Relaxed structures: In2GaAsSb2

In In2GaAsSb2, one Sb atom in 8 (next to 1 Ga and 3 In) was replaced by Se, Sn or Te. All runs used one cell of 24 atoms, in which the atoms and the lattice relaxed.

Se substituting for Sb (next to 1 Ga and 3 In) in In2GaAsSb2 (P3m1), 1 in 8, relaxed in r2SCAN (VASP):
{"group": "P3m1", "cell": {"a": 8.88, "c": 10.815}, "sites": [["As", "1b", "1/3", "2/3", 0.4082], ["As", "3d", 0.3299, 0.1649, 0.4171], ["Ga", "1a", 0, 0, 0.9967], ["Ga", "3d", 0.5005, 0.001, 0.0045], ["In", "1b", "1/3", "2/3", 0.6517], ["In", "1c", "2/3", "1/3", 0.3468], ["In", "3d", 0.1656, 0.3312, 0.338], ["In", "3d", 0.3341, 0.167, 0.6606], ["Sb", "1c", "2/3", "1/3", 0.0819], ["Sb", "3d", 0.0047, 0.5023, 0.7589], ["Sb", "3d", 0.166, 0.3321, 0.0742], ["Se", "1a", 0, 0, 0.7549]]}

Se substituting for Sb (next to 1 Ga and 3 In) in In2GaAsSb2 (P3m1), 1 in 8, relaxed in PBEsol (VASP):
{"group": "P3m1", "cell": {"a": 8.844, "c": 10.758}, "sites": [["As", "1b", "1/3", "2/3", 0.4069], ["As", "3d", 0.3299, 0.165, 0.4169], ["Ga", "1a", 0, 0, 0.9956], ["Ga", "3d", 0.5005, 0.001, 0.0051], ["In", "1b", "1/3", "2/3", 0.6508], ["In", "1c", "2/3", "1/3", 0.3473], ["In", "3d", 0.1654, 0.3308, 0.3378], ["In", "3d", 0.3341, 0.167, 0.661], ["Sb", "1c", "2/3", "1/3", 0.0823], ["Sb", "3d", 0.0053, 0.5026, 0.7592], ["Sb", "3d", 0.1659, 0.3318, 0.0741], ["Se", "1a", 0, 0, 0.7545]]}

Sn substituting for Sb (next to 1 Ga and 3 In) in In2GaAsSb2 (P3m1), 1 in 8, relaxed in r2SCAN (VASP):
{"group": "P3m1", "cell": {"a": 8.824, "c": 10.976}, "sites": [["As", "1b", "1/3", "2/3", 0.4207], ["As", "3d", 0.3342, 0.1671, 0.4147], ["Ga", "1a", 0, 0, 0.0011], ["Ga", "3d", 0.0003, 0.5002, 0.9998], ["In", "1b", "1/3", "2/3", 0.6612], ["In", "1c", "2/3", "1/3", 0.3371], ["In", "3d", 0.1678, 0.3355, 0.3396], ["In", "3d", 0.3269, 0.1635, 0.6543], ["Sb", "1c", "2/3", "1/3", 0.0778], ["Sb", "3d", 0.167, 0.3339, 0.0802], ["Sb", "3d", 0.5016, 0.0033, 0.7575], ["Sn", "1a", 0, 0, 0.7638]]}

Sn substituting for Sb (next to 1 Ga and 3 In) in In2GaAsSb2 (P3m1), 1 in 8, relaxed in PBEsol (VASP):
{"group": "P3m1", "cell": {"a": 8.785, "c": 10.931}, "sites": [["As", "1b", "1/3", "2/3", 0.4211], ["As", "3d", 0.334, 0.167, 0.4142], ["Ga", "1a", 0, 0, 0.0018], ["Ga", "3d", 0.0002, 0.5001, 0], ["In", "1b", "1/3", "2/3", 0.662], ["In", "1c", "2/3", "1/3", 0.337], ["In", "3d", 0.168, 0.3359, 0.3393], ["In", "3d", 0.3262, 0.1631, 0.654], ["Sb", "1c", "2/3", "1/3", 0.0781], ["Sb", "3d", 0.167, 0.334, 0.0803], ["Sb", "3d", 0.502, 0.0041, 0.7575], ["Sn", "1a", 0, 0, 0.7643]]}

Te substituting for Sb (next to 1 Ga and 3 In) in In2GaAsSb2 (P3m1), 1 in 8, relaxed in r2SCAN (VASP):
{"group": "P3m1", "cell": {"a": 8.916, "c": 10.909}, "sites": [["As", "1b", "1/3", "2/3", 0.412], ["As", "3d", 0.3321, 0.166, 0.4138], ["Ga", "1a", 0, 0, 0.0117], ["Ga", "3d", 0.5008, 0.0016, 0.0041], ["In", "1b", "1/3", "2/3", 0.6532], ["In", "1c", "2/3", "1/3", 0.3408], ["In", "3d", 0.1668, 0.3336, 0.3392], ["In", "3d", 0.3462, 0.1731, 0.6548], ["Sb", "1c", "2/3", "1/3", 0.0794], ["Sb", "3d", 0.0046, 0.5023, 0.7593], ["Sb", "3d", 0.1677, 0.3353, 0.0774], ["Te", "1a", 0, 0, 0.7569]]}

Te substituting for Sb (next to 1 Ga and 3 In) in In2GaAsSb2 (P3m1), 1 in 8, relaxed in PBEsol (VASP):
{"group": "P3m1", "cell": {"a": 8.879, "c": 10.852}, "sites": [["As", "1b", "1/3", "2/3", 0.4109], ["As", "3d", 0.3321, 0.166, 0.4135], ["Ga", "1a", 0, 0, 0.0114], ["Ga", "3d", 0.5008, 0.0015, 0.0045], ["In", "1b", "1/3", "2/3", 0.6526], ["In", "1c", "2/3", "1/3", 0.3411], ["In", "3d", 0.1666, 0.3333, 0.3391], ["In", "3d", 0.346, 0.173, 0.6552], ["Sb", "1c", "2/3", "1/3", 0.0796], ["Sb", "3d", 0.0051, 0.5026, 0.7595], ["Sb", "3d", 0.1677, 0.3353, 0.0773], ["Te", "1a", 0, 0, 0.7571]]}
